Crystal record: Ru5Mn3 (I4/mmm)

Ru5Mn3 was built from Fe5Co3 (I4/mmm) by replacing Co by Mn, then replacing Fe by Ru.

We optimised the atoms and lattice with plane-wave PBEsol in our DFT code, keeping the symmetry. We then ran MS-B86bl (VASP) on the result. For comparison we relaxed it with the machine-learned potential MACE-MPA-0.

Computing times, on virtual CPUs of a shared AMD EPYC server
Method | k-points | One run
PBEsol (our DFT code) | 9×9×9 | 80 s on 1 CPU
r2SCAN (our DFT code) | 9×9×9 | 1.8 min on 1 CPU
MS-B86bl (VASP) | 9×9×9 | not given
MACE-MPA-0 | n/a | under 1 s on 1 CPU
PBEsol+DMFT (w2dynamics) | 10×10×10 | not given
One run is the wall time to compute the 8-atom cell from scratch, at fixed geometry with those k-points, plus any analysis of its bands, orbitals and charges, which differs between methods. DMFT's k-points and times are for primitive cells, which can have fewer atoms, and one run covers its bands and all the iterations of its loop.

The cell's proportions changed by 40% as it relaxed. The formation energy's elemental references include antiferromagnetic fcc Mn. MS-B86bl is a meta-GGA “made simple”, meant for molecules on metals. Bulk Ru5Mn3 was computed with parallel spins. At its relaxed geometry under PBEsol, the lower of two antiparallel starts ends about 80 meV per magnetic atom lower, so the moment, gap and stability given are not the ground state's.

The crystal is tetragonal (I4/mmm). Its primitive cell in POSCAR format:
Ru5Mn3
1.0
0 -3.6965 0
-3.6965 0 0
1.8482 -1.8482 -7.303
Ru Mn
5 3
Direct
0 0 0
0.6295 0.8705 0.741
0.3705 0.1295 0.259
0.1295 0.3705 0.741
0.8705 0.6295 0.259
0.5 0.5 0
0.2512 0.7488 0.4975
0.7488 0.2512 0.5025

Property | PBEsol | MACE-MPA-0 | MS-B86bl
Formation energy (eV/atom) | 0.079 | 0.057 | n/a
Spin moment per atom (μB) | 0.35 | n/a | 0.49
Volume per atom (Å³) | 12.47 | 13.26 | n/a
Bulk modulus (GPa) | n/a | 207 | n/a

It has no band gap in PBEsol, and the states at the Fermi level are mainly Ru d and Mn d. The hybrid HSE12 in our DFT code has no result, as its electronic state failed the program's own checks. Dynamical mean-field theory (PBEsol+DMFT in w2dynamics; U = 6 eV and J = 0.76 eV on Mn d; U = 4.7 eV and J = 0.62 eV on Ru d) describes the paramagnet at 600 K. Such results depend on U and J. The paramagnet is a metal whose quasiparticles are damped, so its mass enhancement is rough. It has a mass enhancement of 2.3 and unscreened d moments of up to 1.7 μB.

At 0 K, r2SCAN in our DFT code finds no imaginary vibration at the zone centre. In PBEsol it is unstable against its elements.